Relaxed structures: BaMgO2

One point defect at a time was put into BaMgO2: O vacancy; Ba vacancy. The perfect cell has 36 atoms. Its lattice was held, and the atoms relaxed.

A neutral O vacancy in BaMgO2 (P3121), 36-atom cell, relaxed in r2SCAN (VASP):
35
Lattice="2.9489 -5.1076 -6.7468 -5.8977 0 -6.7468 2.9489 5.1076 -6.7468" pbc="T T T"
Mg -1.242 -2.144 -16.907
Ba -0.995 1.666 -15.853
Mg 2.494 0.012 -14.591
O 1.655 -1.521 -13.724
Ba -1.028 -1.764 -13.486
O -2.152 0.736 -13.274
O 3.742 0.656 -13.201
Mg -1.247 2.208 -12.4
Mg 1.687 -2.959 -12.344
O -2.462 -2.873 -11.473
O 0.478 2.236 -11.528
Ba -0.88 -5.057 -11.182
Ba -3.833 -0.034 -11.221
Ba 1.978 0.01 -11.24
O -2.473 3 -11.071
O 0.503 -2.224 -10.941
Mg -1.232 -2.154 -10.083
Mg 1.693 2.938 -10.111
O 3.73 -0.673 -9.297
O -2.102 -0.642 -9.246
O 0.787 4.418 -9.228
Ba 2.008 -3.397 -8.975
Ba -1.083 1.794 -9.009
O 1.597 1.486 -8.753
O -1.309 -3.588 -8.709
O -4.098 1.604 -8.747
Mg -3.431 -0.016 -7.856
Mg 2.5 0 -7.891
O 1.725 -1.551 -7.016
Ba -0.961 -1.732 -6.745
Ba 1.804 3.284 -6.745
O -2.149 0.649 -6.452
Mg 1.71 -2.96 -5.625
O 0.482 2.125 -4.739
O 0.482 -2.208 -4.249

A neutral O vacancy in BaMgO2 (P3121), 36-atom cell, relaxed in PBEsol (VASP):
35
Lattice="2.9343 -5.0824 -6.7153 -5.8686 0 -6.7153 2.9343 5.0824 -6.7153" pbc="T T T"
Mg -1.227 -2.118 -16.829
Ba -0.988 1.659 -15.785
Mg 2.464 0.012 -14.524
O 1.625 -1.538 -13.682
Ba -1.022 -1.752 -13.421
O -2.14 0.705 -13.201
O 3.716 0.614 -13.116
Mg -1.225 2.194 -12.356
Mg 1.687 -2.965 -12.289
O 0.51 2.215 -11.49
O -2.419 -2.871 -11.437
Ba -3.812 -0.035 -11.173
Ba 1.966 0.01 -11.189
Ba -0.877 -5.028 -11.127
O -2.431 2.997 -11.005
O 0.532 -2.201 -10.873
Mg 1.697 2.941 -10.06
Mg -1.216 -2.126 -10.035
O 3.702 -0.637 -9.277
O -2.106 -0.612 -9.217
O 0.787 4.434 -9.2
Ba -1.085 1.782 -8.973
Ba 2 -3.378 -8.938
O -1.33 -3.551 -8.652
O 1.557 1.501 -8.69
O -4.107 1.613 -8.683
Mg 2.468 0.001 -7.855
Mg -3.445 -0.028 -7.812
O 1.689 -1.565 -7.004
Ba -0.959 -1.725 -6.71
Ba 1.79 3.267 -6.715
O -2.149 0.607 -6.4
Mg 1.711 -2.966 -5.602
O 0.51 2.099 -4.736
O 0.514 -2.187 -4.21

A neutral Ba vacancy in BaMgO2 (P3121), 36-atom cell, spin-polarized, relaxed in r2SCAN (VASP):
35
Lattice="2.9489 -5.1076 -6.7468 -5.8977 0 -6.7468 2.9489 5.1076 -6.7468" pbc="T T T"
Mg -1.328 -2.23 -16.847
Ba -0.937 1.664 -15.767
Mg 2.503 0.031 -14.603
O -1.222 3.471 -13.89
O 1.574 -1.446 -13.769
Ba -1.059 -1.832 -13.464
O -2.092 0.659 -13.259
O 3.765 0.656 -13.159
Mg 1.681 -2.922 -12.429
Mg -1.207 2.214 -12.381
O -2.585 -2.622 -11.399
O 0.49 2.142 -11.45
Ba -3.81 0.018 -11.267
Ba 2.018 0 -11.245
O 0.493 -2.158 -11.045
O -2.588 2.607 -11.032
Mg -1.184 -2.249 -10.1
Mg 1.693 2.953 -10.089
O -2.115 -0.666 -9.29
O 3.75 -0.705 -9.26
Ba 1.84 -3.384 -9.041
Ba -1.012 1.899 -9.031
O 0.945 4.365 -9.021
O -4.347 1.467 -8.712
O 1.661 1.498 -8.731
O -1.214 -3.462 -8.577
Mg -3.424 -0.015 -7.871
Mg 2.515 -0.011 -7.876
O 1.655 -1.529 -7.033
O -1.99 0.75 -6.767
Ba -1.066 -1.699 -6.668
Ba 2.023 3.413 -6.734
Mg 1.646 -2.903 -5.625
O 0.442 2.201 -4.778
O 0.451 -2.173 -4.245

A neutral Ba vacancy in BaMgO2 (P3121), 36-atom cell, spin-polarized, relaxed in PBEsol (VASP):
35
Lattice="2.9343 -5.0824 -6.7153 -5.8686 0 -6.7153 2.9343 5.0824 -6.7153" pbc="T T T"
Mg -1.296 -2.211 -16.764
Ba -0.939 1.685 -15.713
Mg 2.471 0.03 -14.547
O -1.263 3.432 -13.838
O 1.56 -1.468 -13.719
Ba -1.045 -1.829 -13.394
O -2.078 0.618 -13.192
O 3.727 0.621 -13.083
Mg 1.677 -2.92 -12.348
Mg -1.196 2.184 -12.318
O -2.548 -2.585 -11.405
O 0.526 2.129 -11.424
Ba -3.746 0.002 -11.199
Ba 2.018 0.011 -11.191
O 0.512 -2.108 -10.968
O -2.541 2.542 -10.94
Mg -1.195 -2.193 -10.059
Mg 1.688 2.96 -10.044
O 3.741 -0.662 -9.249
O -2.118 -0.629 -9.234
Ba 1.836 -3.359 -9.007
Ba -1.011 1.822 -8.969
O 0.967 4.387 -8.974
O 1.636 1.51 -8.677
O -4.357 1.486 -8.632
O -1.241 -3.425 -8.534
Mg -3.429 -0.016 -7.817
Mg 2.495 -0.016 -7.849
O 1.606 -1.545 -7.051
Ba -1.057 -1.672 -6.654
O -1.999 0.736 -6.693
Ba 1.991 3.367 -6.701
Mg 1.651 -2.901 -5.62
O 0.463 2.173 -4.754
O 0.47 -2.156 -4.226
